Crystal record: Co3Cu3Sn2 (Pmmm)

Co3Cu3Sn2 was derived from Ni3Cu3Sn2 (Pmmm; itself made from Ni3Sn by substitution) by replacing Ni by Co.

We optimised the atoms and lattice with plane-wave PBEsol in our DFT code, keeping the symmetry. We then ran TM (VASP) on the result. For comparison we relaxed it with the machine-learned potential PET-OMat-S.

Computing times, on virtual CPUs of a shared AMD EPYC server
Method | k-points | One run
PBEsol (our DFT code) | 10×10×5 | 1.8 min on 1 CPU
TM (VASP) | 10×10×5 | not given
PET-OMat-S | n/a | under 1 s on 1 CPU
One run is the wall time to compute the 8-atom cell from scratch, at fixed geometry with those k-points, plus any analysis of its bands, orbitals and charges, which differs between methods.

TM is Tao and Mo's meta-GGA, which comes from an expansion of the density matrix. The density of states is a broadened average over interpolated bands, and can be 20% or more from the value at the Fermi level itself. Bulk Co3Cu3Sn2 was computed with parallel spins. At its relaxed geometry under PBEsol, the lower of two antiparallel starts ends within 15 meV per magnetic atom, so the true order is left open.

Orthorhombic, Pmmm (No. 47), with a = 3.763 Å, b = 3.779 Å, c = 7.235 Å
Co 1c (0, 0, 1/2), 2s (1/2, 0, 0.252)
Cu 2r (0, 1/2, 0.251), 1f (1/2, 1/2, 0)
Sn 1a (0, 0, 0), 1h (1/2, 1/2, 1/2)

At 0 K, PBEsol finds no imaginary vibration at the zone centre, though PET-OMat-S finds it unstable, with imaginary vibration in a supercell of 32 atoms (down to 34i cm⁻¹). In PBEsol it is unstable against its elements.

Property | PBEsol | PET-OMat-S | TM
Formation energy (eV/atom) | 0.076 | 0.099 | n/a
Spin moment per atom (μB) | 0.14 | n/a | 0.37
Volume per atom (Å³) | 12.86 | 13.54 | n/a
Bulk modulus (GPa) | 168 | 130 | n/a
Density of states at E_F (states/eV per atom) | 0.96 | n/a | 0.77
Shear modulus (GPa) | 58 | 40 | n/a
Debye temperature from elasticity (K) | 347 | 291 | n/a

It has no band gap in PBEsol, and the states at the Fermi level are mainly Co d. r2SCAN in our DFT code has no result, as it relaxes the crystal to another structure. The hybrid HSE06 in our DFT code has no result, as it relaxes the crystal to another structure.